Relaxed structures: TiMo5

In TiMo5, every Ti atom was replaced by Al, Cu or Ta. Each began in the structure of TiMo5, and the atoms and the lattice relaxed within its symmetry.

TiMo5 (Cmmm), relaxed in vdW-DF3-opt2 (Quantum ESPRESSO):
{"group": "Cmmm", "cell": {"a": 4.434, "b": 9.424, "c": 4.438}, "sites": [["Mo", "2c", 0, 0.5, 0.5], ["Mo", "4i", 0, 0.3306, 0], ["Mo", "4j", 0, 0.1675, 0.5], ["Ti", "2a", 0, 0, 0]]}

TiMo5 (Cmmm), relaxed in r2SCAN+SOC (our DFT code):
{"group": "Cmmm", "cell": {"a": 4.445, "b": 9.461, "c": 4.451}, "sites": [["Mo", "2c", 0, 0.5, 0.5], ["Mo", "4i", 0, 0.33, 0], ["Mo", "4j", 0, 0.1678, 0.5], ["Ti", "2a", 0, 0, 0]]}

AlMo5 (Cmmm), relaxed in vdW-DF3-opt2 (Quantum ESPRESSO):
{"group": "Cmmm", "cell": {"a": 4.416, "b": 9.397, "c": 4.44}, "sites": [["Al", "2a", 0, 0, 0], ["Mo", "2c", 0, 0.5, 0.5], ["Mo", "4i", 0, 0.3261, 0], ["Mo", "4j", 0, 0.1708, 0.5]]}

AlMo5 (Cmmm), relaxed in r2SCAN+SOC (our DFT code):
{"group": "Cmmm", "cell": {"a": 4.425, "b": 9.41, "c": 4.458}, "sites": [["Al", "2a", 0, 0, 0], ["Mo", "2c", 0, 0.5, 0.5], ["Mo", "4i", 0, 0.3257, 0], ["Mo", "4j", 0, 0.1708, 0.5]]}

CuMo5 (Cmmm), relaxed in r2SCAN (our DFT code):
{"group": "Cmmm", "cell": {"a": 4.475, "b": 9.126, "c": 4.463}, "sites": [["Cu", "2a", 0, 0, 0], ["Mo", "2c", 0, 0.5, 0.5], ["Mo", "4i", 0, 0.3265, 0], ["Mo", "4j", 0, 0.1685, 0.5]]}

CuMo5 (Cmmm), relaxed in PBEsol (our DFT code):
{"group": "Cmmm", "cell": {"a": 4.451, "b": 9.073, "c": 4.423}, "sites": [["Cu", "2a", 0, 0, 0], ["Mo", "2c", 0, 0.5, 0.5], ["Mo", "4i", 0, 0.3272, 0], ["Mo", "4j", 0, 0.1683, 0.5]]}

CuMo5 (Cmmm), relaxed in vdW-DF3-opt2 (Quantum ESPRESSO):
{"group": "Cmmm", "cell": {"a": 4.469, "b": 9.108, "c": 4.444}, "sites": [["Cu", "2a", 0, 0, 0], ["Mo", "2c", 0, 0.5, 0.5], ["Mo", "4i", 0, 0.327, 0], ["Mo", "4j", 0, 0.1683, 0.5]]}

CuMo5 (Cmmm), relaxed in r2SCAN+SOC (our DFT code):
{"group": "Cmmm", "cell": {"a": 4.474, "b": 9.132, "c": 4.462}, "sites": [["Cu", "2a", 0, 0, 0], ["Mo", "2c", 0, 0.5, 0.5], ["Mo", "4i", 0, 0.3267, 0], ["Mo", "4j", 0, 0.1684, 0.5]]}

CuMo5 (Cmmm), relaxed in HSE06 (our DFT code):
{"group": "Cmmm", "cell": {"a": 4.451, "b": 9.097, "c": 4.457}, "sites": [["Cu", "2a", 0, 0, 0], ["Mo", "2c", 0, 0.5, 0.5], ["Mo", "4i", 0, 0.3261, 0], ["Mo", "4j", 0, 0.169, 0.5]]}

TaMo5 (Cmmm), relaxed in vdW-DF3-opt2 (Quantum ESPRESSO):
{"group": "Cmmm", "cell": {"a": 4.477, "b": 9.507, "c": 4.468}, "sites": [["Mo", "2c", 0, 0.5, 0.5], ["Mo", "4i", 0, 0.3313, 0], ["Mo", "4j", 0, 0.1681, 0.5], ["Ta", "2a", 0, 0, 0]]}

CuMo5 (Cmmm), held on the lattice of TiMo5, relaxed in r2SCAN (our DFT code):
{"group": "Cmmm", "cell": {"a": 4.444, "b": 9.46, "c": 4.451}, "sites": [["Cu", "2a", 0, 0, 0], ["Mo", "2c", 0, 0.5, 0.5], ["Mo", "4i", 0, 0.327, 0], ["Mo", "4j", 0, 0.1702, 0.5]]}

CuMo5 (Cmmm), held on the lattice of TiMo5, relaxed in PBEsol (our DFT code):
{"group": "Cmmm", "cell": {"a": 4.416, "b": 9.387, "c": 4.42}, "sites": [["Cu", "2a", 0, 0, 0], ["Mo", "2c", 0, 0.5, 0.5], ["Mo", "4i", 0, 0.3281, 0], ["Mo", "4j", 0, 0.1702, 0.5]]}

CuMo5 (Cmmm), held on the lattice of TiMo5, relaxed in vdW-DF3-opt2 (Quantum ESPRESSO):
{"group": "Cmmm", "cell": {"a": 4.433, "b": 9.424, "c": 4.438}, "sites": [["Cu", "2a", 0, 0, 0], ["Mo", "2c", 0, 0.5, 0.5], ["Mo", "4i", 0, 0.3277, 0], ["Mo", "4j", 0, 0.1702, 0.5]]}

CuMo5 (Cmmm), held on the lattice of TiMo5, relaxed in r2SCAN+SOC (our DFT code):
{"group": "Cmmm", "cell": {"a": 4.445, "b": 9.461, "c": 4.451}, "sites": [["Cu", "2a", 0, 0, 0], ["Mo", "2c", 0, 0.5, 0.5], ["Mo", "4i", 0, 0.3271, 0], ["Mo", "4j", 0, 0.1701, 0.5]]}

CuMo5 (Cmmm), held on the lattice of TiMo5, relaxed in HSE06 (our DFT code):
{"group": "Cmmm", "cell": {"a": 4.422, "b": 9.432, "c": 4.424}, "sites": [["Cu", "2a", 0, 0, 0], ["Mo", "2c", 0, 0.5, 0.5], ["Mo", "4i", 0, 0.326, 0], ["Mo", "4j", 0, 0.1709, 0.5]]}
